Relaxed structures: CuAgAl2Se4

One point defect at a time was put into CuAgAl2Se4: Al vacancy (site 1 of 2); Cu vacancy. The perfect cell has 32 atoms. Its lattice was held, and the atoms relaxed.

A neutral Al vacancy (site 1 of 2) in CuAgAl2Se4 (I-4), 32-atom cell, relaxed in PBEsol (VASP):
{"group": "I-4", "cell": {"a": 8.084, "c": 22.195}, "sites": [["Ag", "4e", 0, 0, 0.2511], ["Ag", "4f", 0, 0.5, 0.0118], ["Al", "2a", 0, 0, 0], ["Al", "2c", 0, 0.5, 0.25], ["Al", "2d", 0, 0.5, 0.75], ["Al", "8g", 0.2398, 0.2504, 0.3787], ["Cu", "8g", 0.241, 0.7478, 0.3775], ["Se", "8g", 0.0001, 0.2615, 0.1838], ["Se", "8g", 0.0004, 0.2638, 0.6831], ["Se", "8g", 0.0007, 0.2418, 0.9358], ["Se", "8g", 0.004, 0.7845, 0.4378]]}

A neutral Cu vacancy in CuAgAl2Se4 (I-4), 32-atom cell, spin-polarized, relaxed in PBEsol (VASP):
{"group": "I-4", "cell": {"a": 8.084, "c": 22.195}, "sites": [["Ag", "8g", 0.2373, 0.7513, 0.8781], ["Al", "4e", 0, 0, 0.2492], ["Al", "4f", 0, 0.5, 0.5043], ["Al", "8g", 0.246, 0.7469, 0.6232], ["Cu", "2b", 0, 0, 0.5], ["Cu", "2c", 0, 0.5, 0.25], ["Cu", "2d", 0, 0.5, 0.75], ["Se", "8g", 0.0099, 0.2511, 0.4405], ["Se", "8g", 0.0101, 0.7503, 0.6904], ["Se", "8g", 0.0146, 0.7489, 0.1898], ["Se", "8g", 0.0209, 0.24, 0.9452]]}
